Relaxed structures: In3GaAs4

Hydrostatic pressure was applied to In3GaAs4. The atoms and the lattice relaxed at each pressure.

In3GaAs4 (I4/mmm), at 0.5 GPa, relaxed in r2SCAN (VASP):
{"group": "I4/mmm", "cell": {"a": 5.604, "c": 11.17}, "sites": [["As", "4c", 0, 0.5, 0], ["As", "4e", 0, 0, 0.2368], ["Ga", "2a", 0, 0, 0], ["In", "2b", 0, 0, 0.5], ["In", "4d", 0, 0.5, 0.25]]}

In3GaAs4 (I4/mmm), at 0.5 GPa, relaxed in PBEsol (VASP):
{"group": "I4/mmm", "cell": {"a": 5.572, "c": 11.116}, "sites": [["As", "4c", 0, 0.5, 0], ["As", "4e", 0, 0, 0.2367], ["Ga", "2a", 0, 0, 0], ["In", "2b", 0, 0, 0.5], ["In", "4d", 0, 0.5, 0.25]]}

In3GaAs4 (I4/mmm), at 1 GPa, relaxed in r2SCAN (VASP):
{"group": "I4/mmm", "cell": {"a": 5.592, "c": 11.146}, "sites": [["As", "4c", 0, 0.5, 0], ["As", "4e", 0, 0, 0.2369], ["Ga", "2a", 0, 0, 0], ["In", "2b", 0, 0, 0.5], ["In", "4d", 0, 0.5, 0.25]]}

In3GaAs4 (I4/mmm), at 1 GPa, relaxed in PBEsol (VASP):
{"group": "I4/mmm", "cell": {"a": 5.561, "c": 11.09}, "sites": [["As", "4c", 0, 0.5, 0], ["As", "4e", 0, 0, 0.2368], ["Ga", "2a", 0, 0, 0], ["In", "2b", 0, 0, 0.5], ["In", "4d", 0, 0.5, 0.25]]}

In3GaAs4 (I4/mmm), at 1.5 GPa, relaxed in r2SCAN (VASP):
{"group": "I4/mmm", "cell": {"a": 5.58, "c": 11.125}, "sites": [["As", "4c", 0, 0.5, 0], ["As", "4e", 0, 0, 0.237], ["Ga", "2a", 0, 0, 0], ["In", "2b", 0, 0, 0.5], ["In", "4d", 0, 0.5, 0.25]]}

In3GaAs4 (I4/mmm), at 1.5 GPa, relaxed in PBEsol (VASP):
{"group": "I4/mmm", "cell": {"a": 5.549, "c": 11.067}, "sites": [["As", "4c", 0, 0.5, 0], ["As", "4e", 0, 0, 0.237], ["Ga", "2a", 0, 0, 0], ["In", "2b", 0, 0, 0.5], ["In", "4d", 0, 0.5, 0.25]]}

In3GaAs4 (I4/mmm), at 2 GPa, relaxed in r2SCAN (VASP):
{"group": "I4/mmm", "cell": {"a": 5.569, "c": 11.101}, "sites": [["As", "4c", 0, 0.5, 0], ["As", "4e", 0, 0, 0.2372], ["Ga", "2a", 0, 0, 0], ["In", "2b", 0, 0, 0.5], ["In", "4d", 0, 0.5, 0.25]]}

In3GaAs4 (I4/mmm), at 2 GPa, relaxed in PBEsol (VASP):
{"group": "I4/mmm", "cell": {"a": 5.538, "c": 11.045}, "sites": [["As", "4c", 0, 0.5, 0], ["As", "4e", 0, 0, 0.2371], ["Ga", "2a", 0, 0, 0], ["In", "2b", 0, 0, 0.5], ["In", "4d", 0, 0.5, 0.25]]}
